Relaxed structures: Pd2Cu2InSn

Films of Pd2Cu2InSn with (100) faces were cut to different thicknesses. Each has the bulk's composition, and bare surfaces. The in-plane lattice was held at the bulk's, and all atoms relaxed.

Pd2Cu2InSn (I4mm), relaxed in PBEsol (GPAW):
{"group": "I4mm", "cell": {"a": 3.81, "c": 13.484}, "sites": [["Cu", "4b", 0, 0.5, 0.0006], ["In", "2a", 0, 0, 0.6637], ["Pd", "2a", 0, 0, 0.1322], ["Pd", "2a", 0, 0, 0.8699], ["Sn", "2a", 0, 0, 0.333]]}

The (100) surface of Pd2Cu2InSn (I4mm), 3.8 Å film, relaxed in r2SCAN (VASP):
12
Lattice="13.4142 0 0 0 3.8607 0 0 0 14.8807" pbc="T T F"
Pd 4.908 1.93 6.428
In 2.18 1.93 6.504
Pd 8.521 1.93 6.476
Cu 13.404 0 6.627
Sn 11.214 1.93 6.63
Cu 6.723 0 6.675
Cu 0.016 1.93 8.205
Sn 4.507 0 8.251
Cu 6.696 1.93 8.253
Pd 1.814 0 8.405
In 8.887 0 8.377
Pd 11.615 0 8.452

The (100) surface of Pd2Cu2InSn (I4mm), 3.8 Å film, relaxed in PBEsol (GPAW):
12
Lattice="13.4862 0 0 0 3.8093 0 0 0 14.8807" pbc="T T F"
Pd 4.926 1.905 6.443
In 2.2 1.905 6.531
Pd 8.574 1.905 6.473
Cu 13.484 0 6.631
Sn 11.265 1.905 6.622
Cu 6.753 0 6.659
Cu 0.01 1.905 8.222
Cu 6.741 1.905 8.249
Sn 4.522 0 8.259
In 8.943 0 8.349
Pd 1.831 0 8.408
Pd 11.669 0 8.437

The (100) surface of Pd2Cu2InSn (I4mm), 5.6 Å film, relaxed in r2SCAN (VASP):
18
Lattice="13.4142 0 0 0 3.8607 0 0 0 16.7613" pbc="T T F"
In 2.156 1.93 6.401
Pd 4.91 1.93 6.544
Pd 8.519 1.93 6.493
Sn 11.236 1.93 6.451
Cu 13.397 0 6.612
Cu 6.722 0 6.731
Pd 1.837 0 8.381
Sn 4.511 0 8.381
In 8.906 0 8.381
Pd 11.573 0 8.381
Cu 6.746 1.93 8.381
Cu 13.392 1.93 8.381
Cu 6.722 0 10.031
Cu 13.397 0 10.149
Pd 4.91 1.93 10.218
Pd 8.519 1.93 10.268
Sn 11.236 1.93 10.31
In 2.156 1.93 10.36

The (100) surface of Pd2Cu2InSn (I4mm), 5.6 Å film, relaxed in PBEsol (GPAW):
18
Lattice="13.4862 0 0 0 3.8093 0 0 0 16.7613" pbc="T T F"
In 2.185 1.905 6.419
Pd 8.567 1.905 6.508
Sn 11.266 1.905 6.471
Cu 13.479 0 6.613
Pd 4.931 1.905 6.562
Cu 6.756 0 6.738
Pd 1.84 0 8.381
Sn 4.513 0 8.381
In 8.973 0 8.381
Pd 11.654 0 8.381
Cu 6.784 1.905 8.381
Cu 13.473 1.905 8.381
Cu 6.756 0 10.023
Cu 13.479 0 10.149
Pd 4.931 1.905 10.2
In 2.185 1.905 10.342
Pd 8.567 1.905 10.253
Sn 11.266 1.905 10.291

The (100) surface of Pd2Cu2InSn (I4mm), 7.5 Å film, relaxed in r2SCAN (VASP):
24
Lattice="13.4142 0 0 0 3.8607 0 0 0 18.642" pbc="T T F"
Pd 4.915 1.93 6.378
Pd 8.53 1.93 6.356
In 2.148 1.93 6.485
Cu 6.725 0 6.574
Sn 11.236 1.93 6.556
Cu 13.362 0 6.729
Sn 4.507 0 8.153
In 8.901 0 8.207
Cu 6.741 1.93 8.243
Pd 1.824 0 8.482
Cu 0.002 1.93 8.521
Pd 11.593 0 8.555
Cu 6.709 0 10.121
Pd 4.886 1.93 10.087
Pd 8.531 1.93 10.16
Cu 0.034 0 10.399
In 2.194 1.93 10.435
Sn 11.214 1.93 10.489
Cu 6.655 1.93 11.913
Sn 4.529 0 12.086
Cu 0.018 1.93 12.068
In 8.855 0 12.157
Pd 1.823 0 12.286
Pd 11.622 0 12.264

The (100) surface of Pd2Cu2InSn (I4mm), 7.5 Å film, relaxed in PBEsol (GPAW):
24
Lattice="13.4862 0 0 0 3.8093 0 0 0 18.642" pbc="T T F"
Pd 4.934 1.905 6.412
Pd 8.585 1.905 6.382
In 2.168 1.905 6.519
Cu 6.76 0 6.594
Sn 11.284 1.905 6.576
Cu 13.435 0 6.745
Sn 4.51 0 8.177
In 8.965 0 8.221
Cu 6.783 1.905 8.252
Pd 1.83 0 8.487
Cu 0.004 1.905 8.535
Pd 11.659 0 8.564
Cu 6.747 0 10.107
Pd 4.916 1.905 10.078
Pd 8.573 1.905 10.155
Cu 0.04 0 10.39
In 2.222 1.905 10.421
Sn 11.253 1.905 10.465
Cu 6.692 1.905 11.897
Cu 0.017 1.905 12.048
Sn 4.54 0 12.066
In 8.911 0 12.123
Pd 11.677 0 12.23
Pd 1.842 0 12.26
